HfTa4 (C2/m)

HfTa4 was built from TiNb4 (C2/m) by replacing Ti by Hf, then replacing Nb by Ta.

Method
The geometry is from PBEsol (420 eV cutoff) under symmetry constraints. Values from the hybrid HSE06, the machine-learned potential MACE-MPA-0 and r2SCAN follow a separate relaxation.

Computing times, on virtual CPUs of a shared AMD EPYC server
Method | k-points | One run
PBEsol | 8×8×12 | 53 s on 1 CPU
r2SCAN | 8×8×12 | 71 s on 1 CPU
HSE06 | 7×7×10 | 73 s on 6 CPUs
MACE-MPA-0 | n/a | under 1 s on 1 CPU
One run is the wall time to compute the 5-atom cell from scratch, at fixed geometry with those k-points, plus any analysis of its bands, orbitals and charges, which differs between methods.

PBEsol: This metal's shear constants change too much with the k-mesh or smearing to give. HSE06 tends to make a metal's bands too wide and its moments too large, so a GGA is often nearer to measurement. The density of states is a broadened average over interpolated bands, and can be 20% or more from the value at the Fermi level itself.

Properties
Property | PBEsol | HSE06 | MACE-MPA-0 | r2SCAN
Formation energy (eV/atom) | 0.074 | 0.085 | 0.072 | 0.083
Volume per atom (Å³) | 18.30 | 18.93 | 19.05 | 18.78
Bulk modulus (GPa) | 179 | n/a | 166 | 174
Density of states at E_F (states/eV per atom) | 1.48 | 1.06 | n/a | 1.41
Highest phonon at Γ (cm⁻¹) | 139 | 146 | 122 | 140

It has no band gap in PBEsol, and the states at the Fermi level are mainly Ta d. It has none in HSE06 either.

Experiment
A sample of this composition has been made, with a cell that fits Im-3m (Meena et al., 2023).

Stability
At 0 K, PBEsol finds no imaginary vibration at the zone centre, though HSE06 finds it unstable, with imaginary vibration at the zone centre (down to 34i cm⁻¹). In PBEsol it is unstable against its elements.

Structure
The crystal is monoclinic (C2/m). Its primitive cell in extended XYZ format, in Å:
5
Lattice="6.8564 -2.3336 0.0593 6.8564 2.3336 0.0593 -0.3823 0 2.8561" pbc="T T T"
Hf 0 0 0
Ta 2.485 0 2.31
Ta 10.846 0 0.665
Ta 5.224 0 1.65
Ta 8.106 0 1.325